Computed properties of Ag2Co5Cu (Cmmm)

This crystal was derived from PtCu3 (I4/mmm) by replacing 83.3% of the Cu by Co in an ordered pattern, then replacing Pt by Ag.

Method
We optimised the atoms and lattice with plane-wave PBEsol in VASP, keeping the symmetry. We then ran the hybrid HSE06 (our DFT code) on the result.

Computing times, on virtual CPUs of a shared AMD EPYC server
Method | k-points | One run
PBEsol (VASP) | 9×9×8 | not given
r2SCAN (our DFT code) | 9×9×8 | 89 s on 2 CPUs
MS-B86bl (VASP) | 9×9×8 | not given
HSE06 (our DFT code) | 7×7×7 | 78 s on 12 CPUs
PBEsol+DMFT (w2dynamics) | 8×8×8 | not given
One run is the wall time to compute the 8-atom cell from scratch, at fixed geometry with those k-points, plus any analysis of its bands, orbitals and charges, which differs between methods. DMFT's k-points and times are for primitive cells, which can have fewer atoms, and one run covers its bands and all the iterations of its loop.

The anisotropy is the energy with the spins across an axis, as a mean over such directions, less that with them along it. Here that axis is the orthorhombic axis of 7.45 Å. It is the spin-orbit part alone, with no dipolar or shape energy, for a perfectly ordered crystal at 0 K, from the magnetic force theorem on a finer k-mesh than the one listed (in the first method, 15×15×13). In tests on 17 metals, PBEsol gave the measured sign for 16, but came within a factor of two for only 10. HSE06 tends to make a metal's bands too wide and its moments too large, so a GGA is often nearer to measurement. Bulk Ag2Co5Cu was computed with parallel spins. At its relaxed geometry under PBEsol, the lower of two antiparallel starts ends about 65 meV per magnetic atom higher, and no other order was tried.

Properties
Formation energy (eV/atom): PBEsol gives 0.361
Spin moment per atom (μB): PBEsol gives 1.05, HSE06 gives 1.22
Volume per atom (Å³): PBEsol gives 12.11
Magnetocrystalline anisotropy (positive for an easy axis), in meV/atom: PBEsol gives 0.094

It has no band gap in PBEsol, and the states at the Fermi level are mainly Co d. It has none in HSE06 either. r2SCAN in our DFT code disagrees on the magnetocrystalline anisotropy (positive for an easy axis), giving −0.151 meV/atom. The force field EAM disagrees on the volume per atom, giving 12.98 Å³. Dynamical mean-field theory (PBEsol+DMFT in w2dynamics; U = 7.3 eV and J = 0.88 eV on Co d) describes the paramagnet at 600 K. Such results depend on U and J. The paramagnet is a metal whose quasiparticles are damped, so its mass enhancement is rough. It has a mass enhancement of 3.6 and unscreened d moments of up to 1.2 μB.

Stability
At 0 K, PBEsol in our DFT code finds no imaginary vibration at the zone centre, though the machine-learned potential PET-OMat-S finds a vibration that is very soft or unstable. In PBEsol it is unstable against its elements.

Structure
{"space_group": "Cmmm (No. 65)", "abc_angstrom": [5.099, 7.451, 5.1], "angles": [90, 90, 90], "sites": [["Co", "2b", 0, 0.5, 0], ["Cu", "2d", 0, 0, 0.5], ["Co", "8m", 0.25, 0.25, 0.2449], ["Ag", "2a", 0, 0, 0], ["Ag", "2c", 0, 0.5, 0.5]]}